Relaxed structures: FeNiSbI

In FeNiSbI, every Fe atom was replaced by Mn or Co. Each began in the structure of FeNiSbI, and the atoms and the lattice relaxed within its symmetry.

CoNiSbI (P3m1), relaxed in PBEsol (VASP):
{"group": "P3m1", "cell": {"a": 3.916, "c": 5.31}, "sites": [["Co", "1a", 0, 0, 0.0085], ["I", "1c", "2/3", "1/3", 0.7637], ["Ni", "1a", 0, 0, 0.4851], ["Sb", "1b", "1/3", "2/3", 0.2427]]}

MnNiSbI (P3m1), held on the lattice of FeNiSbI, spin-polarized, relaxed in PBEsol (VASP):
{"group": "P3m1", "cell": {"a": 3.93, "c": 5.311}, "sites": [["I", "1c", "2/3", "1/3", 0.7438], ["Mn", "1a", 0, 0, 0.009], ["Ni", "1a", 0, 0, 0.4889], ["Sb", "1b", "1/3", "2/3", 0.2582]]}
